BiIn3SeTe5 (Cm)

BiIn3SeTe5 was derived from BiSb3SeTe5 (Cm; itself made from Sb2Te3 by substitution) by replacing Sb by In.

Method
The DFT code relaxed the cell in PBE+D3(BJ), with the DFT code's soft PAW datasets, plane waves to 420 eV, Gaussian smearing of 0.1 eV. A copy was also relaxed with the machine-learned potential MACE-MPA-0+D3(BJ).

Computing times, on virtual CPUs of a shared Intel Xeon (Granite Rapids) server
Method | k-points | One run
PBE+D3(BJ) | 8×8×3 | 4.2 min on 2 CPUs
r2SCAN+D3(BJ)-ATM | 8×8×3 | 2.1 min on 4 CPUs
HSE06+D3(BJ)-ATM | 5×5×2 | 9 min on 4 CPUs
MACE-MPA-0+D3(BJ) | n/a | under 1 s on 1 CPU
One run is the wall time to compute the 10-atom cell from scratch, at fixed geometry with those k-points, plus any analysis of its bands, orbitals and charges, which differs between methods.

The cell's proportions changed by 47% as it relaxed.

Structure
The crystal is monoclinic (Cm). Its primitive cell in JSON:
{"lattice_angstrom": [[8.9441, -2.164, 0.2585], [8.9441, 2.164, 0.2585], [-0.7478, 0.0, 7.7204]], "species": ["Se", "In", "In", "In", "Te", "Te", "Te", "Te", "Te", "Bi"], "fractional": [[0.3555, 0.3555, 0.9759], [0.9541, 0.9541, 0.15], [0.0406, 0.0406, 0.8348], [0.249, 0.249, 0.2232], [0.8321, 0.8321, 0.4014], [0.1639, 0.1639, 0.5909], [0.4544, 0.4544, 0.6502], [0.5382, 0.5382, 0.3545], [0.6501, 0.6501, 0.0515], [0.7621, 0.7621, 0.7675]]}

Properties
Property | Method and value
Formation energy (eV/atom) | PBE+D3(BJ) gives −0.239, MACE-MPA-0+D3(BJ) gives −0.255
Volume per atom (Å³) | PBE+D3(BJ) gives 29.97, MACE-MPA-0+D3(BJ) gives 30.16
Bulk modulus (GPa) | MACE-MPA-0+D3(BJ) gives 37

It has no band gap in PBE+D3(BJ). r2SCAN+D3(BJ)-ATM in a DFT program disagrees on the band gap, giving 0.31 eV.

Stability
At 0 K, MACE-MPA-0+D3(BJ) finds no imaginary vibration in a supercell of 20 atoms.